Computed properties of YPb2 (P6/mmm)

YPb2 was modelled from CaSi2 (R-3m) by replacing Si by Ga, then relaxing it anew from a structure of space group P6/mmm, then replacing Ca by Y, then replacing Ga by Pb.

How was it computed?
We optimised the atoms and lattice with plane-wave PBEsol in VASP, keeping the symmetry. For comparison we relaxed it with the machine-learned potential PET-MAD-S 1.6.

Computing times, on virtual CPUs of a shared server
Method | k-points | One run
PBEsol (VASP) | 10×10×9 | 78 s on 1 CPU
revTPSS (VASP) | 10×10×9 | 2.5 min on 1 CPU
PET-MAD-S 1.6 | n/a | under 1 s on 1 CPU
One run is the wall time to compute the 3-atom cell from scratch, at fixed geometry with those k-points, plus any analysis of its bands, orbitals and charges, which differs between methods.

The cell's proportions changed by 52% as it relaxed. A machine-learned potential finds that this structure, once disturbed, distorts and gains at least 97 meV per atom. The density of states is a broadened average over interpolated bands, and can be 20% or more from the value at the Fermi level itself. The Fermi velocity is from interpolated bands, which at times puts it 10 to 20% too low.

Where are the atoms?
data_YPb2
_symmetry_space_group_name_H-M 'P6/mmm'
_symmetry_Int_Tables_number 191
_cell_length_a 5.38
_cell_length_b 5.38
_cell_length_c 3.439
_cell_angle_alpha 90
_cell_angle_beta 90
_cell_angle_gamma 120
loop_
_atom_site_label
_atom_site_fract_x
_atom_site_fract_y
_atom_site_fract_z
Pb1 0.3333 0.6667 0.5
Y1 0 0 0

What does the calculation predict?
Property | PBEsol | PET-MAD-S 1.6
Formation energy (eV/atom) | −0.260 | −0.298
Volume per atom (Å³) | 28.73 | 29.05
Bulk modulus (GPa) | n/a | 56
Density of states at E_F (states/eV per atom) | 0.59 | n/a
Highest phonon at Γ (cm⁻¹) | 97 | 91
Mean Fermi velocity (10⁵ m/s) | 6.1 | n/a

It has no band gap in PBEsol, and the states at the Fermi level are mainly Y d and Pb p. With 13×13×11 k-points in place of 10×10×9, PBEsol gives a density of states at E_F of 0.66 states/eV per atom. Local-orbital BLYP in the program SIESTA disagrees on the volume per atom, giving 32.48 Å³.

What is known of its stability?
At 0 K, PBEsol finds a vibration that is very soft or unstable.